Relaxed structures: Au3Ag3In2

One point defect at a time was put into Au3Ag3In2: In vacancy (next to 3 Ag and 6 In); Ag-on-In antisite (next to 3 Ag and 6 In). The perfect cell has 32 atoms. Its lattice was held, and the atoms relaxed.

Au3Ag3In2 (P3m1), relaxed in r2SCAN:
{"group": "P3m1", "cell": {"a": 2.984, "c": 20.184}, "sites": [["Ag", "1a", 0, 0, 0.1733], ["Ag", "1a", 0, 0, 0.7101], ["Ag", "1c", "2/3", "1/3", 0.0587], ["Au", "1a", 0, 0, 0.943], ["Au", "1c", "2/3", "1/3", 0.2904], ["Au", "1c", "2/3", "1/3", 0.8256], ["In", "1a", 0, 0, 0.4171], ["In", "1c", "2/3", "1/3", 0.5818]]}

A neutral In vacancy (next to 3 Ag and 6 In) in Au3Ag3In2 (P3m1), 32-atom cell, relaxed in r2SCAN:
{"group": "P3m1", "cell": {"a": 5.969, "c": 20.184}, "sites": [["Ag", "1a", 0, 0, 0.1715], ["Ag", "1a", 0, 0, 0.7092], ["Ag", "1b", "1/3", "2/3", 0.0558], ["Ag", "3d", 0.0022, 0.5011, 0.1705], ["Ag", "3d", 0.0033, 0.5017, 0.706], ["Ag", "3d", 0.3328, 0.1664, 0.056], ["Au", "1a", 0, 0, 0.9402], ["Au", "1b", "1/3", "2/3", 0.2894], ["Au", "1b", "1/3", "2/3", 0.8217], ["Au", "3d", 0.0008, 0.5004, 0.9404], ["Au", "3d", 0.3353, 0.1677, 0.8228], ["Au", "3d", 0.3452, 0.1726, 0.2869], ["In", "1a", 0, 0, 0.3932], ["In", "3d", 0.0014, 0.5007, 0.4443], ["In", "3d", 0.3325, 0.1662, 0.586]]}

A neutral In vacancy (next to 3 Ag and 6 In) in Au3Ag3In2 (P3m1), 32-atom cell, relaxed in PBEsol:
{"group": "P3m1", "cell": {"a": 5.9, "c": 19.781}, "sites": [["Ag", "1a", 0, 0, 0.0577], ["Ag", "1c", "2/3", "1/3", 0.1745], ["Ag", "1c", "2/3", "1/3", 0.7064], ["Ag", "3d", 0.1652, 0.3304, 0.7035], ["Ag", "3d", 0.1654, 0.3309, 0.1741], ["Ag", "3d", 0.5002, 0.0004, 0.0578], ["Au", "1a", 0, 0, 0.2963], ["Au", "1a", 0, 0, 0.821], ["Au", "1c", "2/3", "1/3", 0.9404], ["Au", "3d", 0.0016, 0.5008, 0.8219], ["Au", "3d", 0.0088, 0.5044, 0.2914], ["Au", "3d", 0.1665, 0.3329, 0.9407], ["In", "1c", "2/3", "1/3", 0.4023], ["In", "3d", 0.1658, 0.3315, 0.4363], ["In", "3d", 0.5002, 0.0004, 0.5815]]}

A neutral Ag-on-In antisite (next to 3 Ag and 6 In) in Au3Ag3In2 (P3m1), 32-atom cell, relaxed in r2SCAN:
{"group": "P3m1", "cell": {"a": 5.969, "c": 20.184}, "sites": [["Ag", "1a", 0, 0, 0.0563], ["Ag", "1a", 0, 0, 0.5819], ["Ag", "1c", "2/3", "1/3", 0.1719], ["Ag", "1c", "2/3", "1/3", 0.7109], ["Ag", "3d", 0.1653, 0.3305, 0.171], ["Ag", "3d", 0.1656, 0.3312, 0.7073], ["Ag", "3d", 0.5003, 0.0006, 0.0567], ["Au", "1a", 0, 0, 0.2909], ["Au", "1a", 0, 0, 0.8233], ["Au", "1c", "2/3", "1/3", 0.9406], ["Au", "3d", 0.0026, 0.5013, 0.8237], ["Au", "3d", 0.0108, 0.5054, 0.2872], ["Au", "3d", 0.1666, 0.3331, 0.9413], ["In", "1c", "2/3", "1/3", 0.3951], ["In", "3d", 0.1662, 0.3325, 0.4368], ["In", "3d", 0.501, 0.0021, 0.5858]]}

A neutral Ag-on-In antisite (next to 3 Ag and 6 In) in Au3Ag3In2 (P3m1), 32-atom cell, relaxed in PBEsol:
{"group": "P3m1", "cell": {"a": 5.9, "c": 19.781}, "sites": [["Ag", "1a", 0, 0, 0.0576], ["Ag", "1a", 0, 0, 0.5773], ["Ag", "1c", "2/3", "1/3", 0.1743], ["Ag", "1c", "2/3", "1/3", 0.7081], ["Ag", "3d", 0.1653, 0.3305, 0.174], ["Ag", "3d", 0.1654, 0.3307, 0.7047], ["Ag", "3d", 0.5002, 0.0004, 0.0581], ["Au", "1a", 0, 0, 0.2963], ["Au", "1a", 0, 0, 0.8225], ["Au", "1c", "2/3", "1/3", 0.9407], ["Au", "3d", 0.0022, 0.5011, 0.8226], ["Au", "3d", 0.0073, 0.5036, 0.291], ["Au", "3d", 0.1667, 0.3334, 0.9413], ["In", "1c", "2/3", "1/3", 0.4042], ["In", "3d", 0.1662, 0.3324, 0.4325], ["In", "3d", 0.5009, 0.0018, 0.5821]]}
